Relaxed structures: La6UO12

In La6UO12, every La atom was replaced by Y, Gd or Lu. Each began in the structure of La6UO12, and the atoms and the lattice relaxed within its symmetry.

Lu6UO12 (R-3), relaxed in PBEsol:
{"group": "R-3", "cell": {"a": 9.739, "c": 9.134}, "sites": [["Lu", "18f", 0.0352, 0.785, 0.6395], ["O", "18f", 0.0286, 0.8106, 0.3958], ["O", "18f", 0.0323, 0.8349, 0.8839], ["U", "3a", 0, 0, 0]]}
